Computed properties of Y3Zr3Sb2As4 (P-1)

This crystal was derived from YZrP2 (R-3m) by replacing P by Sb, then replacing 66.7% of the Sb by As in an ordered pattern.

How was it computed?
The geometry is from r2SCAN (500 eV cutoff) under symmetry constraints. Values from the hybrid HSE06 and PBEsol follow a separate relaxation.

Computing times, on virtual CPUs of a shared AMD EPYC server
Method | k-points | One run
r2SCAN | 6×6×5 | 1.8 min on 2 CPUs
PBEsol | 6×6×5 | 2.7 min on 1 CPU
r2SCAN+SOC | 6×6×5 | 1.9 min on 6 CPUs
HSE06 | 6×6×5 | 95 s on 12 CPUs
HSE12 | 6×6×5 | 2.1 min on 12 CPUs
One run is the wall time to compute the 12-atom cell from scratch, at fixed geometry with those k-points, plus any analysis of its bands, orbitals and charges, which differs between methods.

HSE06 tends to make a metal's bands too wide and its moments too large, so a GGA is often nearer to measurement. The density of states is a broadened average over interpolated bands, and can be 20% or more from the value at the Fermi level itself.

Where are the atoms?
The crystal is triclinic (P-1). Its primitive cell in POSCAR format:
Y3Zr3Sb2As4
1.0
6.1055 -3.5309 0.0093
6.089 3.5022 0.0101
-2.0244 1.1776 6.666
Sb As Y Zr
2 4 3 3
Direct
0.2404 0.0127 0.7322
0.0929 0.3206 0.2678
0.5756 0.3341 0.7372
0.9186 0.6552 0.7374
0.4147 0.6782 0.2626
0.7578 0.9993 0.2628
0.9886 0.9886 0.9949
0.3448 0.3447 0.0051
0.6667 0.6667 0
0.5394 0.9803 0.5023
0.7939 0.353 0.4977
0.1667 0.6667 0.5

What does the calculation predict?
Property | r2SCAN | HSE06 | PBEsol
Formation energy (eV/atom) | −1.369 | −1.358 | −1.207
Volume per atom (Å³) | 23.83 | 23.54 | 22.97
Bulk modulus (GPa) | n/a | n/a | 95
Density of states within 0.4 eV of E_F (states/eV per atom) | 0.42 | 0.37 | 0.43

It has no band gap in r2SCAN, and the states at the Fermi level are mainly Zr d. It has none in HSE06 or HSE12 either.

What is known of its stability?
At 0 K, r2SCAN finds no imaginary vibration at the zone centre. Its r2SCAN energy of mixing from YZrSb2 and YZrAs2 in the R-3m structure is +27 meV/atom.